Relaxed structures: ZrTiC2

In ZrTiC2, every C atom was replaced by Si or Ge. Each began in the structure of ZrTiC2, and the atoms and the lattice relaxed within its symmetry.

ZrTiGe2 (P-6m2), relaxed in PBE (VASP):
{"group": "P-6m2", "cell": {"a": 3.965, "c": 5.617}, "sites": [["Ge", "2h", "1/3", "2/3", 0.2329], ["Ti", "1e", "2/3", "1/3", 0], ["Zr", "1b", 0, 0, 0.5]]}
